Relaxed structures: LiMgHgBi

In LiMgHgBi, every Bi atom was replaced by P, As or Sb. Each began in the structure of LiMgHgBi, and the atoms and the lattice relaxed within its symmetry.

LiMgHgBi (F-43m), relaxed in PBEsol (VASP):
{"group": "F-43m", "cell": {"a": 7.075}, "sites": [["Bi", "4d", 0.25, 0.25, 0.75], ["Hg", "4c", 0.25, 0.25, 0.25], ["Li", "4a", 0, 0, 0], ["Mg", "4b", 0, 0, 0.5]]}

LiMgHgBi (F-43m), relaxed in r2SCAN (VASP):
{"group": "F-43m", "cell": {"a": 7.145}, "sites": [["Bi", "4d", 0.25, 0.25, 0.75], ["Hg", "4c", 0.25, 0.25, 0.25], ["Li", "4a", 0, 0, 0], ["Mg", "4b", 0, 0, 0.5]]}

LiMgHgBi (F-43m), relaxed in LDA (GPAW):
{"group": "F-43m", "cell": {"a": 6.994}, "sites": [["Bi", "4d", 0.25, 0.25, 0.75], ["Hg", "4c", 0.25, 0.25, 0.25], ["Li", "4a", 0, 0, 0], ["Mg", "4b", 0, 0, 0.5]]}

LiMgHgBi (F-43m), relaxed in SCAN+rVV10 (VASP):
{"group": "F-43m", "cell": {"a": 7.035}, "sites": [["Bi", "4d", 0.25, 0.25, 0.75], ["Hg", "4c", 0.25, 0.25, 0.25], ["Li", "4a", 0, 0, 0], ["Mg", "4b", 0, 0, 0.5]]}

LiMgHgBi (F-43m), relaxed in WC (SIESTA):
{"group": "F-43m", "cell": {"a": 7.03}, "sites": [["Bi", "4d", 0.25, 0.25, 0.75], ["Hg", "4c", 0.25, 0.25, 0.25], ["Li", "4a", 0, 0, 0], ["Mg", "4b", 0, 0, 0.5]]}

LiMgHgP (F-43m), unstable to distortion according to a learned potential, relaxed in PBEsol (VASP):
{"group": "F-43m", "cell": {"a": 6.57}, "sites": [["Hg", "4c", 0.25, 0.25, 0.25], ["Li", "4a", 0, 0, 0], ["Mg", "4b", 0, 0, 0.5], ["P", "4d", 0.25, 0.25, 0.75]]}

LiMgHgP (F-43m), unstable to distortion according to a learned potential, relaxed in r2SCAN (VASP):
{"group": "F-43m", "cell": {"a": 6.613}, "sites": [["Hg", "4c", 0.25, 0.25, 0.25], ["Li", "4a", 0, 0, 0], ["Mg", "4b", 0, 0, 0.5], ["P", "4d", 0.25, 0.25, 0.75]]}

LiMgHgP (F-43m), unstable to distortion according to a learned potential, relaxed in LDA (GPAW):
{"group": "F-43m", "cell": {"a": 6.503}, "sites": [["Hg", "4c", 0.25, 0.25, 0.25], ["Li", "4a", 0, 0, 0], ["Mg", "4b", 0, 0, 0.5], ["P", "4d", 0.25, 0.25, 0.75]]}

LiMgHgP (F-43m), unstable to distortion according to a learned potential, relaxed in SCAN+rVV10 (VASP):
{"group": "F-43m", "cell": {"a": 6.559}, "sites": [["Hg", "4c", 0.25, 0.25, 0.25], ["Li", "4a", 0, 0, 0], ["Mg", "4b", 0, 0, 0.5], ["P", "4d", 0.25, 0.25, 0.75]]}

LiMgHgP (F-43m), unstable to distortion according to a learned potential, relaxed in WC (SIESTA):
{"group": "F-43m", "cell": {"a": 6.551}, "sites": [["Hg", "4c", 0.25, 0.25, 0.25], ["Li", "4a", 0, 0, 0], ["Mg", "4b", 0, 0, 0.5], ["P", "4d", 0.25, 0.25, 0.75]]}

LiMgHgAs (F-43m), relaxed in PBEsol (VASP):
{"group": "F-43m", "cell": {"a": 6.689}, "sites": [["As", "4d", 0.25, 0.25, 0.75], ["Hg", "4c", 0.25, 0.25, 0.25], ["Li", "4a", 0, 0, 0], ["Mg", "4b", 0, 0, 0.5]]}

LiMgHgAs (F-43m), relaxed in r2SCAN (VASP):
{"group": "F-43m", "cell": {"a": 6.734}, "sites": [["As", "4d", 0.25, 0.25, 0.75], ["Hg", "4c", 0.25, 0.25, 0.25], ["Li", "4a", 0, 0, 0], ["Mg", "4b", 0, 0, 0.5]]}

LiMgHgAs (F-43m), relaxed in LDA (GPAW):
{"group": "F-43m", "cell": {"a": 6.615}, "sites": [["As", "4d", 0.25, 0.25, 0.75], ["Hg", "4c", 0.25, 0.25, 0.25], ["Li", "4a", 0, 0, 0], ["Mg", "4b", 0, 0, 0.5]]}

LiMgHgAs (F-43m), relaxed in SCAN+rVV10 (VASP):
{"group": "F-43m", "cell": {"a": 6.666}, "sites": [["As", "4d", 0.25, 0.25, 0.75], ["Hg", "4c", 0.25, 0.25, 0.25], ["Li", "4a", 0, 0, 0], ["Mg", "4b", 0, 0, 0.5]]}

LiMgHgAs (F-43m), relaxed in WC (SIESTA):
{"group": "F-43m", "cell": {"a": 6.675}, "sites": [["As", "4d", 0.25, 0.25, 0.75], ["Hg", "4c", 0.25, 0.25, 0.25], ["Li", "4a", 0, 0, 0], ["Mg", "4b", 0, 0, 0.5]]}

LiMgHgSb (F-43m), relaxed in PBEsol (VASP):
{"group": "F-43m", "cell": {"a": 6.978}, "sites": [["Hg", "4c", 0.25, 0.25, 0.25], ["Li", "4a", 0, 0, 0], ["Mg", "4b", 0, 0, 0.5], ["Sb", "4d", 0.25, 0.25, 0.75]]}

LiMgHgSb (F-43m), relaxed in r2SCAN (VASP):
{"group": "F-43m", "cell": {"a": 7.043}, "sites": [["Hg", "4c", 0.25, 0.25, 0.25], ["Li", "4a", 0, 0, 0], ["Mg", "4b", 0, 0, 0.5], ["Sb", "4d", 0.25, 0.25, 0.75]]}

LiMgHgSb (F-43m), relaxed in LDA (GPAW):
{"group": "F-43m", "cell": {"a": 6.892}, "sites": [["Hg", "4c", 0.25, 0.25, 0.25], ["Li", "4a", 0, 0, 0], ["Mg", "4b", 0, 0, 0.5], ["Sb", "4d", 0.25, 0.25, 0.75]]}

LiMgHgSb (F-43m), relaxed in SCAN+rVV10 (VASP):
{"group": "F-43m", "cell": {"a": 6.942}, "sites": [["Hg", "4c", 0.25, 0.25, 0.25], ["Li", "4a", 0, 0, 0], ["Mg", "4b", 0, 0, 0.5], ["Sb", "4d", 0.25, 0.25, 0.75]]}

LiMgHgSb (F-43m), relaxed in WC (SIESTA):
{"group": "F-43m", "cell": {"a": 6.937}, "sites": [["Hg", "4c", 0.25, 0.25, 0.25], ["Li", "4a", 0, 0, 0], ["Mg", "4b", 0, 0, 0.5], ["Sb", "4d", 0.25, 0.25, 0.75]]}

LiMgHgSb (F-43m), held on the lattice of LiMgHgBi, relaxed in HSE06 (VASP):
{"group": "F-43m", "cell": {"a": 7.15}, "sites": [["Hg", "4c", 0.25, 0.25, 0.25], ["Li", "4a", 0, 0, 0], ["Mg", "4b", 0, 0, 0.5], ["Sb", "4d", 0.25, 0.25, 0.75]]}

LiMgHgSb (F-43m), held on the lattice of LiMgHgBi, relaxed in PBEsol (VASP):
{"group": "F-43m", "cell": {"a": 7.075}, "sites": [["Hg", "4c", 0.25, 0.25, 0.25], ["Li", "4a", 0, 0, 0], ["Mg", "4b", 0, 0, 0.5], ["Sb", "4d", 0.25, 0.25, 0.75]]}

LiMgHgSb (F-43m), held on the lattice of LiMgHgBi, relaxed in r2SCAN (VASP):
{"group": "F-43m", "cell": {"a": 7.145}, "sites": [["Hg", "4c", 0.25, 0.25, 0.25], ["Li", "4a", 0, 0, 0], ["Mg", "4b", 0, 0, 0.5], ["Sb", "4d", 0.25, 0.25, 0.75]]}

LiMgHgSb (F-43m), held on the lattice of LiMgHgBi, relaxed in LDA (GPAW):
{"group": "F-43m", "cell": {"a": 6.994}, "sites": [["Hg", "4c", 0.25, 0.25, 0.25], ["Li", "4a", 0, 0, 0], ["Mg", "4b", 0, 0, 0.5], ["Sb", "4d", 0.25, 0.25, 0.75]]}

LiMgHgSb (F-43m), held on the lattice of LiMgHgBi, relaxed in SCAN+rVV10 (VASP):
{"group": "F-43m", "cell": {"a": 7.035}, "sites": [["Hg", "4c", 0.25, 0.25, 0.25], ["Li", "4a", 0, 0, 0], ["Mg", "4b", 0, 0, 0.5], ["Sb", "4d", 0.25, 0.25, 0.75]]}

LiMgHgSb (F-43m), held on the lattice of LiMgHgBi, relaxed in WC (SIESTA):
{"group": "F-43m", "cell": {"a": 7.03}, "sites": [["Hg", "4c", 0.25, 0.25, 0.25], ["Li", "4a", 0, 0, 0], ["Mg", "4b", 0, 0, 0.5], ["Sb", "4d", 0.25, 0.25, 0.75]]}
